Tetragonal ZrNb2Al4 from first principles

ZrNb2Al4 was built from ZrTa2Al4 (I4/mmm) by replacing Ta by Nb.

The geometry is from r2SCAN (VASP, 450 eV cutoff) under symmetry constraints. Single-point runs followed with the hybrid HSE06 (VASP). Values from PBEsol (GPAW) and the machine-learned potential SevenNet-0 follow a separate relaxation.

Computing times, on virtual CPUs of a shared AMD EPYC server
Method | k-points | One run
r2SCAN (VASP) | 9×9×9 | not given
PBEsol (GPAW) | 9×9×9 | 3.6 min on 2 CPUs
HSE06 (VASP) | 8×8×8 | not given
SevenNet-0 | n/a | under 1 s on 1 CPU
One run is the wall time to compute the 7-atom cell from scratch, at fixed geometry with those k-points, plus any analysis of its bands, orbitals and charges, which differs between methods. HSE06 (VASP) takes its exact exchange from every second k-point along each axis.

Optical values are for the mean permittivity over polarisations, from direct transitions, broadened by 0.1 eV or more, and lack excitons, local fields and phonons. They have a k-mesh of their own (14×14×14), which can leave them a few per cent off. Free electrons have Gaussian fillings of 0.2 eV here, and an assumed damping of 0.1 eV. In tests on known metals, the reflectance of orange or red light was typically 5 points off, but up to 30 in coloured ones such as copper and gold. In tests on known crystals, the index and extinction at 193 nm were typically 0.1 off, and at times 0.6. HSE06 tends to make a metal's bands too wide and its moments too large, so a GGA is often nearer to measurement. The density of states is a broadened average over interpolated bands, and can be 20% or more from the value at the Fermi level itself.

{"space_group": "I4/mmm (No. 139)", "abc_angstrom": [6.732, 6.732, 5.412], "angles": [90, 90, 90], "sites": [["Al", "8h", 0.3049, 0.3049, 0], ["Zr", "2a", 0, 0, 0], ["Nb", "4d", 0, 0.5, 0.25]]}

At 0 K, SevenNet-0 finds no imaginary vibration in a supercell of 56 atoms.

Property | Method and value
Formation energy (eV/atom) | r2SCAN gives −0.475, PBEsol gives −0.408, SevenNet-0 gives −0.406
Volume per atom (Å³) | r2SCAN gives 17.52, PBEsol gives 17.30, SevenNet-0 gives 18.01
Reflectance at 589 nm (%) | r2SCAN gives 50.5, PBEsol gives 50.9
Refractive index at 589 nm | r2SCAN gives 3.44, PBEsol gives 3.54
Extinction coefficient at 193 nm | r2SCAN gives 2.51, PBEsol gives 2.77
Bulk modulus (GPa) | SevenNet-0 gives 124
Density of states at E_F (states/eV per atom) | r2SCAN gives 0.30, HSE06 gives 0.19, PBEsol gives 0.32

It has no band gap in r2SCAN, and the states at the Fermi level are mainly Nb d and Zr d. It has none in HSE06 either.